Relaxed structures: Y6ScInN8

The amount of C in Y6ScInN8 was varied, by putting it in place of one N atom (site 4 of 4) in cells of 32 and 16 atoms. In each cell the atoms and the lattice relaxed.

C substituting for N (site 4 of 4) in Y6ScInN8 (P2/m), 6.25% C, spin-polarized, relaxed in r2SCAN (VASP):
32
Lattice="0 -6.8432 0 5.9389 -3.4216 0.0119 -1.9573 3.4216 11.1145" pbc="T T T"
N 5.03 -8.554 1.314
N 1.946 -6.851 1.303
N 5.039 -5.132 1.301
N 1.946 -3.414 1.303
Y 3.982 -6.858 2.675
Y 0.993 -5.132 2.685
Y 3.982 -3.407 2.675
Y 1.003 -1.711 2.723
C 2.99 -5.132 4.133
N 0.013 -3.421 4.14
N 2.989 -1.711 4.129
N 0.013 -0.001 4.14
Y 1.981 -3.409 5.588
Y -0.966 -1.711 5.58
Y 4.958 -1.711 5.56
Y 1.981 -0.012 5.588
N 3.972 -6.85 7.006
N 0.982 -5.132 7.017
N 3.972 -3.415 7.006
N 0.989 -1.711 7.006
Y 2.977 -5.132 8.422
Y 0.002 -3.427 8.43
Y 2.98 -1.711 8.427
Y 0.002 0.006 8.43
N 2.029 -3.422 9.806
N -1.039 -1.711 9.801
N 2.029 0.001 9.806
N -1.044 1.711 9.799
In 1.012 -1.711 11.118
Sc -1.948 0.011 11.11
In 1.002 1.711 11.11
Sc -1.948 3.41 11.11

C substituting for N (site 4 of 4) in Y6ScInN8 (P2/m), 6.25% C, spin-polarized, relaxed in PBEsol (VASP):
32
Lattice="0 -6.792 0 5.8934 -3.396 0.0148 -1.9368 3.396 11.0191" pbc="T T T"
In 2.947 -5.094 0.007
N 5.001 -8.49 1.309
N 1.926 -6.799 1.297
N 5.009 -5.094 1.296
N 1.926 -3.389 1.297
Y 3.953 -6.807 2.655
Y 0.99 -5.094 2.664
Y 3.953 -3.381 2.655
Y 0.997 -1.698 2.699
C 2.972 -5.094 4.1
N 0.015 -3.395 4.105
N 2.97 -1.698 4.095
N 0.015 -0.001 4.105
Y 1.97 -3.383 5.539
Y -0.956 -1.698 5.531
Y 4.923 -1.698 5.517
Y 1.97 -0.013 5.539
N 3.946 -6.799 6.948
N 3.946 -3.389 6.948
N 0.984 -1.698 6.945
N 0.976 -5.094 6.958
Y 2.957 -5.094 8.351
Y 0.005 -3.402 8.36
Y 2.96 -1.698 8.356
Y 0.005 0.006 8.36
N 2.023 -3.396 9.719
N -1.036 -1.698 9.716
N 2.023 0 9.719
N -1.04 1.698 9.712
Sc -1.927 0.011 11.015
In 1 1.698 11.016
Sc -1.927 3.385 11.015
